Relaxed structures from a DFT study of interstitial Mg in HfO2 (P21/c)

They can include metastable forms and reference structures, such as a clean host or a free molecule. Learned potentials proposed many of the starting structures, and made any amorphous part.

A periodic cell (Hf24MgO48, charge +2), relaxed in r2SCAN:
73
Lattice="5.9776 -5.1817 -5.2301 5.9776 5.1817 -5.2301 3.3847 0 10.4407" pbc="T T T"
O 8.435 0.841 -7.053
Hf 10.157 -0.219 -6.839
Hf 7.292 -2.793 -6.362
Hf 7.29 2.391 -6.376
O 9.061 -1.774 -6.125
O 10.72 1.201 -5.278
O 11.41 -1.219 -5.22
O 6.203 3.923 -5.175
O 6.238 -1.25 -5.15
O 8.041 -3.396 -4.412
O 7.989 1.781 -4.44
Hf 9.968 -2.373 -4.338
Hf 9.681 2.842 -4.114
Hf 6.847 0.275 -3.79
Hf 11.972 0.202 -3.672
O 8.646 -0.861 -3.521
Mg 7.779 -2.399 -2.782
O 5.305 1.312 -2.788
O 5.236 -3.863 -2.725
O 10.393 1.371 -2.724
O 10.915 -1.316 -2.57
O 5.782 3.836 -2.578
O 5.909 -1.431 -2.539
O 7.557 -4.186 -1.867
O 7.634 0.863 -1.881
O 2.489 0.843 -1.801
O 12.706 0.871 -1.813
Hf 4.196 -0.212 -1.585
Hf 9.366 -0.156 -1.553
Hf 14.435 -0.209 -1.578
Hf 6.493 2.375 -1.175
Hf 6.189 -2.848 -0.879
O 3.069 -1.753 -0.851
O 8.125 -1.751 -0.92
O 8.168 3.486 -0.873
O 4.9 1.256 -0.192
O 9.966 1.28 -0.145
O 10.437 -1.236 0.048
O 5.308 -1.253 0.119
O 7.138 -3.448 0.814
O 7.16 1.755 0.754
O 12.261 1.759 0.781
Hf 8.901 -2.373 1.028
Hf 8.893 2.825 1.047
Hf 0.811 0.162 1.479
Hf 6.021 0.229 1.505
Hf 11.098 0.227 1.475
O 7.719 -0.859 1.732
O 12.826 -0.852 1.723
O 2.561 -0.813 1.777
O 7.724 4.334 1.767
O 9.551 -3.834 2.45
O 9.529 1.35 2.447
O 4.402 1.39 2.434
O 4.88 -1.289 2.705
O 10.026 -1.336 2.668
O 10.04 3.858 2.673
O 6.724 0.865 3.376
Hf 8.463 -0.209 3.641
Hf 3.332 -0.17 3.668
Hf 5.56 -2.766 4.113
Hf 5.567 2.388 4.093
O 7.302 -1.722 4.368
O 7.285 3.452 4.358
O 9.099 1.262 5.045
O 9.126 -3.924 5.082
O 3.977 1.277 5.066
O 4.485 -1.227 5.304
O 6.285 1.735 5.992
Hf 8.004 2.798 6.241
Hf 8.01 -2.387 6.251
Hf 5.135 0.216 6.713
O 6.906 -0.841 6.987

A periodic cell (Hf24MgO48), relaxed in r2SCAN:
73
Lattice="5.9776 -5.1817 -5.2301 5.9776 5.1817 -5.2301 3.3847 0 10.4407" pbc="T T T"
O 8.432 0.828 -7.018
Hf 10.16 -0.185 -6.719
Hf 7.3 -2.8 -6.306
Hf 7.319 2.374 -6.299
O 9.01 -1.697 -6.001
O 10.877 1.268 -5.334
O 6.231 -1.24 -5.16
O 11.358 -1.194 -5.098
O 6.186 3.932 -5.091
O 7.995 -3.409 -4.351
O 8.048 1.771 -4.429
Hf 9.822 -2.183 -4.111
Hf 6.885 0.259 -3.743
Hf 12.022 0.279 -3.699
Hf 6.665 -4.999 -3.608
O 8.634 -0.759 -3.447
O 5.22 -3.83 -2.699
O 5.323 1.328 -2.744
O 10.46 1.359 -2.725
O 5.879 -1.371 -2.604
O 10.927 -1.329 -2.491
O 5.726 3.847 -2.46
O 7.58 -4.38 -1.798
O 7.612 0.862 -1.81
O 12.763 0.897 -1.804
O 2.528 0.807 -1.665
Hf 4.357 -0.288 -1.567
Hf 9.347 -0.178 -1.522
Hf 14.442 -0.226 -1.523
Hf 6.49 -2.809 -1.123
Hf 6.442 2.358 -1.079
O 3.122 -1.835 -0.916
O 8.276 -1.78 -0.877
O 8.148 3.449 -0.775
O 4.829 1.377 -0.152
O 9.974 1.262 -0.113
O 5.687 -1.323 -0.017
O 10.507 -1.247 0.113
Mg 3.297 0.402 0.736
O 7.254 -3.488 0.78
O 7.155 1.708 0.799
O 12.29 1.73 0.799
Hf 3.869 -2.294 0.982
Hf 8.938 -2.376 1.065
Hf 8.875 2.79 1.106
Hf 5.985 0.142 1.487
Hf 11.125 0.218 1.517
O 2.436 -0.903 1.845
O 7.74 -0.91 1.8
O 12.848 -0.853 1.796
O 7.728 4.304 1.834
O 4.309 1.313 2.393
O 9.591 -3.852 2.507
O 9.535 1.33 2.489
O 10.052 -1.344 2.71
O 10.043 3.846 2.749
O 4.893 -1.318 2.753
O 6.703 0.859 3.397
Hf 8.464 -0.214 3.667
Hf 3.325 -0.244 3.752
Hf 5.563 -2.803 4.137
Hf 5.575 2.361 4.138
O 7.279 -1.704 4.411
O 7.28 3.444 4.423
O 9.104 -3.919 5.123
O 4.029 1.229 5.097
O 9.095 1.26 5.093
O 4.48 -1.269 5.38
O 6.292 1.724 6.063
Hf 8.037 -2.355 6.268
Hf 8.007 2.787 6.31
Hf 5.155 0.182 6.796
O 6.884 -0.862 7.017

A periodic cell (Hf24MgO48, charge -2), relaxed in r2SCAN:
73
Lattice="5.9776 -5.1817 -5.2301 5.9776 5.1817 -5.2301 3.3847 0 10.4407" pbc="T T T"
O 8.449 0.84 -7.014
Hf 10.185 -0.23 -6.743
Hf 7.278 -2.778 -6.347
Hf 7.332 2.387 -6.304
O 9.045 -1.766 -6.042
O 6.351 -1.255 -5.255
O 10.81 1.237 -5.292
O 11.358 -1.25 -5.118
O 6.205 3.96 -5.083
O 8.093 -3.483 -4.434
O 8.042 1.776 -4.414
Hf 4.721 -2.306 -4.107
Hf 9.804 -2.3 -4.121
Hf 9.779 2.739 -4.141
Hf 6.823 0.163 -3.718
Hf 11.997 0.231 -3.69
Hf 6.688 -4.888 -3.6
O 8.725 -0.761 -3.476
O 6.352 -1.535 -2.654
O 5.267 1.383 -2.711
O 10.443 1.355 -2.697
O 5.156 -3.911 -2.649
O 10.954 -1.335 -2.493
O 5.815 3.836 -2.499
Hf 4.456 -0.452 -2.087
O 7.571 -4.323 -1.79
O 2.502 0.817 -1.775
O 7.607 0.859 -1.802
O 12.731 0.877 -1.811
Hf 9.326 -0.206 -1.537
Hf 14.44 -0.208 -1.506
Hf 6.393 -2.765 -1.08
Hf 6.399 2.329 -1.087
O 8.126 3.447 -0.85
O 3.027 -1.664 -0.774
O 8.186 -1.708 -0.778
O 4.829 1.232 -0.052
O 9.968 1.262 -0.128
Mg 3.06 0.187 0.026
O 5.366 -1.271 0.127
O 10.498 -1.251 0.097
O 7.183 -3.456 0.831
O 7.176 1.711 0.796
O 12.314 1.672 0.757
Hf 8.892 -2.355 1.072
Hf 8.883 2.803 1.072
Hf 6.003 0.204 1.529
Hf 11.139 0.232 1.498
O 2.652 -0.762 1.719
O 7.726 -0.854 1.798
O 12.845 -0.893 1.804
O 7.719 4.313 1.8
O 9.501 -3.838 2.517
O 9.554 1.339 2.462
O 4.414 1.352 2.518
O 4.901 -1.32 2.737
O 10.043 -1.341 2.658
O 9.975 3.846 2.751
O 6.748 0.882 3.407
Hf 3.321 -0.209 3.698
Hf 8.493 -0.207 3.698
Hf 5.602 -2.791 4.177
Hf 5.573 2.366 4.152
O 7.311 -1.693 4.391
O 7.281 3.463 4.422
O 9.124 -3.912 5.119
O 3.982 1.259 5.109
O 9.12 1.294 5.064
O 4.424 -1.249 5.322
O 6.32 1.687 6.035
Hf 8.051 2.797 6.298
Hf 5.088 0.215 6.779
O 6.558 -1.065 6.932

A periodic cell (Hf24MgO48, charge -1, atomic moments summing to 0.8 μB), relaxed in r2SCAN:
73
Lattice="5.9776 -5.1817 -5.2301 5.9776 5.1817 -5.2301 3.3847 0 10.4407" pbc="T T T"
O 8.452 0.851 -7.018
Hf 10.17 -0.222 -6.735
Hf 7.282 -2.776 -6.353
Hf 7.33 2.392 -6.306
O 9.043 -1.761 -6.041
O 10.817 1.239 -5.299
O 6.337 -1.261 -5.246
O 11.351 -1.255 -5.11
O 6.212 3.965 -5.082
O 8.073 -3.497 -4.429
O 8.039 1.771 -4.411
Hf 9.802 -2.305 -4.119
Hf 9.781 2.731 -4.14
Hf 6.826 0.168 -3.735
Hf 12.001 0.223 -3.689
Hf 6.695 -4.913 -3.595
O 8.69 -0.793 -3.468
O 5.189 -3.888 -2.668
O 10.437 1.338 -2.703
O 5.295 1.406 -2.716
O 6.273 -1.527 -2.626
O 10.937 -1.339 -2.492
O 5.796 3.859 -2.483
Hf 4.46 -0.397 -2.056
O 7.578 -4.327 -1.789
O 2.515 0.819 -1.77
O 7.592 0.848 -1.801
O 12.73 0.873 -1.809
Hf 9.32 -0.21 -1.537
Hf 14.438 -0.208 -1.512
Hf 6.409 -2.778 -1.056
Hf 6.413 2.341 -1.083
O 8.136 3.444 -0.853
O 3.043 -1.674 -0.78
O 8.19 -1.722 -0.785
O 4.816 1.216 -0.077
O 9.966 1.262 -0.131
Mg 3.051 0.177 0.042
O 5.371 -1.274 0.115
O 10.496 -1.25 0.096
O 7.193 -3.463 0.834
O 7.163 1.72 0.797
O 12.31 1.691 0.761
Hf 8.902 -2.358 1.075
Hf 8.886 2.801 1.072
Hf 6.01 0.199 1.526
Hf 11.137 0.234 1.495
O 2.638 -0.775 1.721
O 7.731 -0.855 1.794
O 12.844 -0.879 1.803
O 7.722 4.309 1.804
O 9.518 -3.836 2.519
O 4.418 1.344 2.506
O 9.556 1.342 2.46
O 4.897 -1.33 2.728
O 10.049 -1.335 2.662
O 9.987 3.85 2.747
O 6.747 0.876 3.406
Hf 3.33 -0.207 3.699
Hf 8.492 -0.2 3.691
Hf 5.575 2.364 4.148
Hf 5.594 -2.796 4.164
O 7.308 -1.698 4.391
O 7.287 3.459 4.42
O 9.123 -3.91 5.127
O 3.99 1.257 5.108
O 9.125 1.291 5.064
O 4.436 -1.249 5.326
O 6.323 1.691 6.038
Hf 8.096 -2.303 6.3
Hf 8.04 2.806 6.295
Hf 5.085 0.212 6.771
O 6.598 -1.038 6.954

A periodic cell (Hf24MgO48, charge +1, atomic moments summing to 0.8 μB), relaxed in r2SCAN:
73
Lattice="5.9776 -5.1817 -5.2301 5.9776 5.1817 -5.2301 3.3847 0 10.4407" pbc="T T T"
O 8.456 0.879 -7.005
Hf 10.147 -0.215 -6.707
Hf 7.277 -2.759 -6.335
Hf 7.328 2.408 -6.293
O 9.009 -1.736 -6.003
O 10.834 1.246 -5.295
O 6.241 -1.235 -5.182
O 11.334 -1.275 -5.09
O 6.235 3.97 -5.07
O 8.017 -3.464 -4.379
O 8.09 1.768 -4.413
Hf 9.789 -2.304 -4.088
Hf 9.826 2.748 -4.119
Hf 6.913 0.239 -3.74
Hf 12.014 0.214 -3.678
Hf 6.677 -4.95 -3.546
O 8.669 -0.791 -3.446
O 5.197 -3.855 -2.667
O 6.046 -1.4 -2.664
O 10.44 1.333 -2.696
O 5.334 1.355 -2.736
O 10.926 -1.331 -2.477
O 5.771 3.851 -2.456
O 7.564 -4.347 -1.762
Hf 4.498 -0.34 -1.778
O 7.593 0.847 -1.792
O 12.743 0.867 -1.797
O 2.526 0.824 -1.726
Hf 9.336 -0.208 -1.506
Hf 14.452 -0.217 -1.523
Hf 6.424 -2.786 -1.057
Hf 6.441 2.363 -1.065
O 8.182 -1.732 -0.813
O 8.16 3.44 -0.835
O 3.054 -1.62 -0.744
O 4.769 1.163 -0.098
O 9.977 1.263 -0.109
O 5.42 -1.271 0.115
O 10.486 -1.249 0.116
Mg 2.923 0.193 0.119
O 7.191 -3.458 0.827
O 7.144 1.74 0.808
O 12.299 1.728 0.794
Hf 8.905 -2.368 1.078
Hf 8.905 2.803 1.084
Hf 6.026 0.21 1.548
Hf 11.124 0.227 1.519
O 12.847 -0.857 1.819
O 2.62 -0.792 1.763
O 7.742 -0.849 1.797
O 7.747 4.311 1.814
O 9.573 -3.836 2.515
O 4.417 1.346 2.508
O 9.55 1.349 2.487
O 4.902 -1.328 2.729
O 10.049 -1.323 2.698
O 10.06 3.857 2.737
O 6.745 0.872 3.428
Hf 3.348 -0.199 3.722
Hf 8.483 -0.19 3.684
Hf 5.582 -2.801 4.147
Hf 5.579 2.377 4.159
O 7.303 -1.722 4.386
O 7.31 3.456 4.429
O 9.111 -3.913 5.137
O 4.012 1.252 5.128
O 9.146 1.286 5.096
O 4.488 -1.248 5.354
O 6.323 1.722 6.059
Hf 8.059 -2.394 6.248
Hf 8.029 2.81 6.307
Hf 5.149 0.211 6.78
O 6.906 -0.868 6.969

A periodic cell (Hf24MgO48, charge +1, atomic moments summing to 0.7 μB), relaxed in r2SCAN:
73
Lattice="5.9776 -5.1817 -5.2301 5.9776 5.1817 -5.2301 3.3847 0 10.4407" pbc="T T T"
O 8.446 0.819 -7.044
Hf 10.144 -0.247 -6.704
Hf 7.277 2.254 -6.367
O 8.971 -1.751 -6.034
O 10.833 1.241 -5.31
O 6.214 -1.247 -5.152
O 11.309 -1.279 -5.109
O 6.297 3.96 -5.056
O 8.034 -3.655 -4.534
O 8.078 1.695 -4.488
Hf 9.739 -2.415 -4.191
Hf 9.765 2.811 -4.141
Hf 6.915 0.207 -3.756
Hf 11.98 0.213 -3.704
Hf 6.716 -4.914 -3.498
O 8.581 -0.929 -3.442
O 5.365 1.356 -2.788
O 10.399 1.341 -2.745
O 5.225 -3.792 -2.618
O 5.858 -1.338 -2.548
O 10.909 -1.33 -2.529
O 5.756 3.871 -2.456
O 2.636 0.92 -1.891
O 7.628 0.874 -1.853
O 7.621 -4.264 -1.794
O 12.708 0.899 -1.829
Hf 4.408 -0.171 -1.658
Hf 9.338 -0.22 -1.553
Hf 14.462 -0.128 -1.546
Hf 6.477 2.386 -1.105
Hf 6.423 -2.781 -1.033
O 3.074 -1.693 -0.85
O 8.147 -1.698 -0.812
O 8.167 3.488 -0.839
Mg 1.854 -0.256 -0.611
O 4.906 1.249 -0.167
O 9.963 1.257 -0.146
O 5.36 -1.253 0.084
O 10.488 -1.247 0.072
O 7.182 -3.455 0.804
O 7.196 1.738 0.771
O 12.233 1.776 0.816
Hf 8.904 -2.354 1.054
Hf 8.895 2.829 1.053
Hf 6.012 0.232 1.492
Hf 11.114 0.21 1.475
O 2.551 -0.864 1.76
O 7.7 -0.864 1.78
O 12.853 -0.844 1.784
O 7.771 4.331 1.799
O 9.547 -3.813 2.435
O 4.423 1.33 2.445
O 9.543 1.373 2.457
O 4.902 -1.323 2.701
O 10.007 -1.3 2.671
O 10.18 3.928 2.824
O 6.74 0.89 3.373
Hf 3.374 -0.188 3.667
Hf 8.432 -0.22 3.66
Hf 5.553 -2.801 4.125
Hf 10.577 -2.798 4.106
Hf 5.601 2.413 4.098
O 7.271 -1.707 4.394
O 7.346 3.477 4.396
O 4.033 1.28 5.054
O 9.116 1.259 5.061
O 8.942 -3.88 5.227
O 4.485 -1.234 5.334
O 6.337 1.756 5.984
Hf 8.006 -2.363 6.288
Hf 8.031 2.84 6.265
Hf 5.173 0.255 6.686
O 6.901 -0.801 6.972

A periodic cell (Hf24MgO48), relaxed in r2SCAN:
73
Lattice="5.9776 -5.1817 -5.2301 5.9776 5.1817 -5.2301 3.3847 0 10.4407" pbc="T T T"
O 8.464 0.895 -7.038
Hf 10.257 -0.154 -6.733
Hf 7.319 -2.789 -6.342
Hf 7.27 2.369 -6.316
O 9.052 -1.717 -6.049
O 10.502 1.305 -5.209
O 11.39 -1.355 -5.101
O 6.222 -1.26 -5.135
O 6.191 3.962 -5.13
O 8.035 -3.446 -4.449
O 7.915 1.792 -4.373
Hf 9.751 -2.356 -4.179
Hf 9.706 2.824 -4.141
Hf 6.846 0.188 -3.725
Hf 11.748 0.3 -3.611
O 8.585 -0.851 -3.436
O 5.313 -3.858 -2.767
O 5.265 1.327 -2.762
O 10.272 1.394 -2.617
O 5.735 -1.358 -2.53
O 10.858 -1.323 -2.496
O 5.869 3.843 -2.471
O 7.756 -4.32 -1.825
O 7.543 0.768 -1.791
O 2.48 0.875 -1.847
O 12.679 0.871 -1.822
Hf 4.182 -0.257 -1.556
Hf 14.425 -0.177 -1.602
Hf 9.274 -0.261 -1.487
Hf 6.378 2.239 -1.152
Hf 6.32 -2.889 -1.019
O 8.198 3.411 -0.908
O 8.128 -1.786 -0.826
O 2.98 -1.7 -0.816
Mg 7.091 4.866 -0.427
O 4.84 1.217 -0.156
O 9.959 1.234 -0.074
O 5.326 -1.259 0.074
O 10.466 -1.266 0.101
O 7.188 1.713 0.754
O 12.292 1.714 0.793
O 7.11 -3.425 0.85
Hf 8.868 -2.389 1.044
Hf 8.905 2.784 1.062
Hf 0.902 0.23 1.492
Hf 6.039 0.198 1.457
Hf 11.125 0.203 1.539
O 7.678 4.398 1.604
O 12.872 -0.858 1.787
O 2.641 -0.794 1.767
O 7.75 -0.848 1.766
O 9.531 -3.848 2.447
O 4.491 1.341 2.436
O 9.528 1.338 2.489
O 5.008 -1.352 2.667
O 10.039 -1.336 2.707
O 9.974 3.85 2.678
O 6.733 0.856 3.389
Hf 3.547 -0.187 3.558
Hf 8.455 -0.22 3.675
Hf 5.594 2.391 4.118
Hf 5.553 -2.81 4.174
O 7.304 3.466 4.347
O 7.285 -1.727 4.397
O 9.114 -3.916 5.05
O 4.026 1.241 5.068
O 9.073 1.247 5.077
O 4.494 -1.263 5.296
O 6.317 1.741 5.998
Hf 8.036 -2.374 6.286
Hf 8.037 2.828 6.283
Hf 5.136 0.229 6.714
O 6.819 -0.885 6.993

A periodic cell (Hf24MgO48), relaxed in r2SCAN:
73
Lattice="5.9776 -5.1817 -5.2301 5.9776 5.1817 -5.2301 3.3847 0 10.4407" pbc="T T T"
O 8.527 0.8 -7.06
Hf 10.246 -0.262 -6.781
Hf 7.36 2.327 -6.351
Hf 7.327 -2.848 -6.338
O 9.041 -1.788 -6.101
O 10.875 1.232 -5.39
O 6.244 -1.3 -5.159
O 11.301 -1.326 -5.156
O 6.227 3.882 -5.157
O 8.073 1.686 -4.471
O 8.031 -3.467 -4.419
Hf 9.779 -2.41 -4.189
Hf 9.825 2.748 -4.228
Hf 6.904 0.185 -3.756
Hf 11.938 0.164 -3.702
O 8.626 -0.879 -3.488
O 5.35 -3.873 -2.761
O 5.314 1.295 -2.785
O 10.356 1.331 -2.744
O 5.824 -1.365 -2.572
O 10.904 -1.362 -2.528
O 5.831 3.807 -2.545
O 7.639 -4.419 -1.799
O 2.497 0.801 -1.814
O 7.607 0.807 -1.849
O 12.72 0.845 -1.846
Hf 4.252 -0.252 -1.576
Hf 9.355 -0.233 -1.581
Hf 6.435 -2.777 -1.158
Hf 6.454 2.326 -1.141
O 3.132 -1.828 -0.94
O 8.206 -1.768 -0.884
O 8.152 3.412 -0.888
O 4.89 1.202 -0.179
O 10.007 1.235 -0.152
O 5.425 -1.287 0.007
O 10.529 -1.228 0.054
O 7.22 1.686 0.74
O 7.244 -3.394 0.793
O 12.302 1.721 0.763
Hf 8.988 -2.32 1.051
Hf 8.984 2.633 1.081
O 2.628 -0.909 1.527
Hf 0.914 0.137 1.462
Hf 6.08 0.18 1.453
Hf 11.203 0.174 1.482
O 12.904 -0.895 1.745
O 7.828 -0.806 1.742
O 7.744 4.205 1.773
O 9.51 -3.933 2.421
O 4.554 1.353 2.394
O 9.629 1.256 2.484
O 5.06 -1.407 2.572
O 10.093 -1.396 2.689
O 10.052 3.786 2.716
Mg 3.587 -0.209 3.029
O 6.793 0.838 3.379
Hf 8.493 -0.249 3.666
Hf 8.479 4.919 3.681
Hf 5.565 -2.796 4.074
Hf 5.583 2.327 4.091
O 7.311 -1.758 4.363
O 7.297 3.419 4.367
O 9.129 -3.977 5.063
O 9.146 1.219 5.06
O 4.013 1.309 5.135
Hf 2.277 0.056 5.209
O 4.414 -1.245 5.386
O 6.348 1.685 5.984
Hf 8.064 -2.415 6.255
Hf 8.062 2.753 6.251
Hf 5.201 0.175 6.727
O 6.913 -0.883 6.957

A periodic cell (Hf24MgO48, charge -1, atomic moments summing to 0.8 μB), relaxed in r2SCAN:
73
Lattice="5.9776 -5.1817 -5.2301 5.9776 5.1817 -5.2301 3.3847 0 10.4407" pbc="T T T"
O 8.55 0.958 -7.061
Hf 10.306 -0.236 -6.809
Hf 7.236 -2.924 -6.288
O 9.043 -1.923 -6.098
Hf 8.013 -0.165 -5.366
O 10.883 1.256 -5.329
O 6.231 -1.327 -5.099
O 11.346 -1.302 -5.081
O 6.18 3.912 -5.102
O 8.008 -3.484 -4.375
O 7.983 1.641 -4.392
Hf 9.769 -2.446 -4.102
Hf 9.71 2.78 -4.125
Hf 11.939 0.208 -3.7
O 8.543 -0.846 -3.457
Mg 6.651 0.191 -3.148
O 5.327 -3.858 -2.73
O 10.364 1.315 -2.724
O 5.15 1.339 -2.569
O 10.85 -1.359 -2.485
O 5.886 3.77 -2.518
O 5.678 -1.389 -2.402
O 7.579 -4.356 -1.766
O 12.673 0.865 -1.802
O 2.382 0.715 -1.744
O 7.6 0.865 -1.597
Hf 4.143 -0.258 -1.457
Hf 9.295 -0.195 -1.505
Hf 14.368 -0.24 -1.506
Hf 6.425 -2.819 -1.064
Hf 6.374 2.354 -1.021
O 8.158 -1.756 -0.81
O 8.129 3.443 -0.769
O 2.975 -1.763 -0.745
O 9.986 1.254 -0.109
O 4.823 1.203 -0.013
O 10.435 -1.251 0.143
O 5.32 -1.287 0.182
O 7.168 -3.454 0.847
O 12.296 1.726 0.809
O 7.122 1.739 0.907
Hf 8.875 -2.377 1.106
Hf 8.851 2.799 1.101
Hf 0.865 0.172 1.547
Hf 11.131 0.218 1.512
Hf 5.986 0.187 1.584
O 2.607 -0.887 1.834
O 7.747 -0.864 1.84
O 12.855 -0.854 1.802
O 7.67 4.313 1.821
O 9.494 -3.833 2.511
O 4.392 1.31 2.549
O 9.533 1.327 2.472
O 9.945 3.843 2.716
O 4.903 -1.354 2.769
O 10.138 -1.289 2.814
O 6.694 0.849 3.468
Hf 3.319 -0.242 3.739
Hf 8.489 -0.17 3.75
Hf 5.572 -2.796 4.167
Hf 5.538 2.36 4.179
Hf 10.549 2.397 4.151
O 7.287 -1.717 4.446
O 7.216 3.473 4.45
O 9.05 -3.994 5.14
O 3.959 1.238 5.14
O 8.892 1.358 5.104
O 4.469 -1.271 5.365
O 6.229 1.743 6.102
Hf 8.037 -2.365 6.327
Hf 8.02 2.736 6.364
Hf 5.105 0.186 6.774
O 6.82 -0.882 7.046

A periodic cell (Hf24MgO48, charge -2), relaxed in r2SCAN:
73
Lattice="5.9776 -5.1817 -5.2301 5.9776 5.1817 -5.2301 3.3847 0 10.4407" pbc="T T T"
O 8.459 0.87 -7.02
Hf 10.186 -0.242 -6.77
Hf 7.286 2.388 -6.323
O 8.91 -1.747 -6.011
Mg 7.124 -2.78 -5.755
O 10.809 1.224 -5.315
O 6.344 3.972 -5.151
O 11.297 -1.289 -5.123
O 6.111 -1.232 -5.012
O 8.027 1.73 -4.399
O 8.049 -3.493 -4.206
Hf 9.739 -2.425 -4.131
Hf 9.747 2.792 -4.125
Hf 6.875 0.197 -3.689
Hf 11.954 0.195 -3.682
O 8.597 -0.873 -3.413
O 5.367 1.296 -2.731
O 10.373 1.319 -2.72
O 5.276 -3.822 -2.639
O 10.871 -1.382 -2.474
O 5.858 3.861 -2.495
O 5.768 -1.336 -2.434
O 7.62 0.833 -1.78
O 2.438 0.945 -1.784
O 7.576 -4.366 -1.72
O 12.627 0.803 -1.742
Hf 9.313 -0.257 -1.51
Hf 4.168 -0.218 -1.531
Hf 14.433 -0.185 -1.479
Hf 6.404 2.347 -1.097
Hf 6.434 -2.83 -1.031
O 8.2 -1.764 -0.775
O 3.053 -1.737 -0.796
O 8.112 3.425 -0.808
O 4.824 1.243 -0.127
O 9.939 1.202 -0.115
O 5.349 -1.278 0.143
O 10.618 -1.343 0.212
O 7.139 -3.494 0.84
O 7.146 1.68 0.791
O 12.18 1.863 0.847
Hf 8.984 -2.481 1.147
Hf 8.84 2.808 1.097
Hf 6.03 0.162 1.535
Hf 11.073 0.302 1.525
Hf 0.84 0.205 1.58
O 12.909 -0.661 1.658
O 2.607 -0.891 1.828
O 7.741 -0.917 1.826
O 7.631 4.232 1.83
Hf 11.833 -2.441 2.416
O 9.232 -4.033 2.475
O 4.466 1.294 2.488
O 9.487 1.369 2.509
O 4.923 -1.361 2.736
O 10.067 -1.289 2.744
O 10.002 3.823 2.71
O 6.77 0.828 3.405
Hf 8.482 -0.266 3.703
Hf 3.326 -0.247 3.702
Hf 5.608 2.328 4.123
Hf 5.546 -2.808 4.154
O 7.263 -1.746 4.425
O 7.33 3.393 4.397
O 3.996 1.236 5.054
O 9.174 1.231 5.077
O 8.99 -3.951 5.245
O 4.402 -1.274 5.317
O 6.447 1.593 5.975
Hf 8.173 2.8 6.239
Hf 7.967 -2.359 6.371
Hf 4.995 0.235 6.777
O 6.802 -0.85 7.08

A periodic cell (Hf24MgO48), relaxed in r2SCAN:
73
Lattice="5.9776 -5.1817 -5.2301 5.9776 5.1817 -5.2301 3.3847 0 10.4407" pbc="T T T"
O 8.444 0.846 -6.991
Hf 10.208 -0.171 -6.718
Hf 7.293 2.381 -6.294
O 8.999 -1.812 -6.084
Mg 7.092 -2.782 -5.676
O 10.823 1.245 -5.306
O 11.291 -1.265 -5.113
O 6.294 3.942 -5.129
O 6.115 -1.217 -5.037
O 8.02 1.733 -4.387
O 8.04 -3.481 -4.171
Hf 9.754 -2.435 -4.108
Hf 9.743 2.797 -4.12
Hf 6.866 0.202 -3.689
Hf 11.966 0.195 -3.688
O 8.614 -0.857 -3.458
O 5.247 -3.859 -2.656
O 5.346 1.286 -2.718
O 10.403 1.312 -2.717
O 5.781 -1.366 -2.464
O 10.902 -1.364 -2.49
O 5.773 3.842 -2.482
O 7.609 0.825 -1.775
O 2.519 0.851 -1.759
O 12.726 0.857 -1.801
O 7.54 -4.398 -1.704
Hf 4.213 -0.241 -1.503
Hf 9.317 -0.235 -1.539
Hf 14.467 -0.186 -1.507
Hf 6.415 -2.825 -1.071
Hf 6.402 2.348 -1.093
O 3.063 -1.762 -0.795
O 8.178 -1.772 -0.83
O 8.122 3.408 -0.814
O 4.838 1.236 -0.099
O 9.94 1.204 -0.122
O 5.356 -1.275 0.139
O 10.531 -1.34 0.17
O 7.138 -3.452 0.838
O 7.127 1.718 0.821
O 12.206 1.803 0.821
Hf 8.845 -2.393 1.072
Hf 8.829 2.787 1.087
Hf 5.99 0.183 1.544
Hf 11.045 0.293 1.521
Hf 0.847 0.175 1.585
O 2.595 -0.888 1.828
O 7.705 -0.883 1.812
O 12.794 -0.782 1.77
O 7.728 4.332 1.8
O 9.652 -3.804 2.408
O 4.44 1.313 2.513
O 9.503 1.389 2.515
Hf 11.763 -2.51 2.566
O 4.909 -1.351 2.737
O 10.038 -1.253 2.675
O 10.024 3.852 2.721
O 6.756 0.851 3.425
Hf 3.31 -0.245 3.708
Hf 8.471 -0.24 3.709
Hf 5.562 -2.821 4.132
Hf 5.575 2.347 4.117
O 7.262 -1.733 4.417
O 7.312 3.456 4.413
O 4.005 1.209 5.082
O 9.131 1.25 5.096
O 8.998 -3.977 5.218
O 4.426 -1.321 5.313
O 6.32 1.627 6.02
Hf 7.975 -2.388 6.341
Hf 8.097 2.777 6.267
Hf 5.073 0.06 6.715
O 6.834 -0.889 7.06
